Relaxed structures: CoCl3

In CoCl3, every Co atom was replaced by Al, Mn or Ni. Each began in the structure of CoCl3, and the atoms and the lattice relaxed within its symmetry.

CoCl3 (R-3), relaxed in vdW-DF2 (SIESTA):
{"group": "R-3", "cell": {"a": 5.974, "c": 17.247}, "sites": [["Cl", "18f", 0.0011, 0.355, 0.4237], ["Co", "6c", 0, 0, 0.1664]]}

AlCl3 (R-3), relaxed in rev-vdW-DF2 (VASP):
{"group": "R-3", "cell": {"a": 5.932, "c": 17.327}, "sites": [["Al", "6c", 0, 0, 0.1665], ["Cl", "18f", 0.0005, 0.6448, 0.4232]]}

MnCl3 (R-3), spin-polarized, unstable to distortion according to a learned potential, relaxed in rev-vdW-DF2 (VASP):
{"group": "R-3", "cell": {"a": 6.065, "c": 16.919}, "sites": [["Cl", "18f", 0.0012, 0.3585, 0.4203], ["Mn", "6c", 0, 0, 0.1661]]}

NiCl3 (R-3), spin-polarized, unstable to distortion according to a learned potential, relaxed in rev-vdW-DF2 (VASP):
{"group": "R-3", "cell": {"a": 5.842, "c": 16.599}, "sites": [["Cl", "18f", 0.0017, 0.6445, 0.422], ["Ni", "6c", 0, 0, 0.1661]]}

NiCl3 (R-3), spin-polarized, unstable to distortion according to a learned potential, relaxed in r2SCAN+rVV10 (VASP):
{"group": "R-3", "cell": {"a": 5.814, "c": 16.768}, "sites": [["Cl", "18f", 0.0015, 0.3572, 0.4224], ["Ni", "6c", 0, 0, 0.1662]]}

NiCl3 (R-3), spin-polarized, unstable to distortion according to a learned potential, relaxed in vdW-DF2 (SIESTA):
{"group": "R-3", "cell": {"a": 6.095, "c": 17.144}, "sites": [["Cl", "18f", 0.0019, 0.645, 0.421], ["Ni", "6c", 0, 0, 0.1661]]}

AlCl3 (R-3), held on the lattice of CoCl3, relaxed in rev-vdW-DF2 (VASP):
{"group": "R-3", "cell": {"a": 5.726, "c": 16.733}, "sites": [["Al", "6c", 0, 0, 0.1664], ["Cl", "18f", 0.0007, 0.6551, 0.4201]]}
